Relaxed structures: MgZnO2

The crystal structure of MgZnO2 was changed from Cm to P3m1 or R-3m. The composition was held, and the atoms and the lattice relaxed within each structure's symmetry.

MgZnO2 (Cm), relaxed in PBEsol+D3 (SIESTA):
{"group": "Cm", "cell": {"a": 11.682, "b": 3.277, "c": 7.591, "beta": 103.18}, "sites": [["Mg", "2a", 0.0594, 0.5, 0.1109], ["Mg", "2a", 0.2815, 0, 0.0536], ["Mg", "2a", 0.4464, 0.5, 0.3872], ["O", "2a", 0.0943, 0, 0.5745], ["O", "2a", 0.1514, 0, 0.1826], ["O", "2a", 0.259, 0.5, 0.9071], ["O", "2a", 0.3162, 0.5, 0.5144], ["O", "2a", 0.4299, 0, 0.2392], ["O", "2a", 0.4801, 0, 0.8504], ["Zn", "2a", 0.1109, 0.5, 0.7217], ["Zn", "2a", 0.223, 0, 0.4445], ["Zn", "2a", 0.3872, 0.5, 0.7745]]}

MgZnO2 (R-3m), relaxed in PBEsol+D3 (SIESTA):
{"group": "R-3m", "cell": {"a": 2.992, "c": 14.536}, "sites": [["Mg", "3a", 0, 0, 0], ["O", "6c", 0, 0, 0.2519], ["Zn", "3b", 0, 0, 0.5]]}
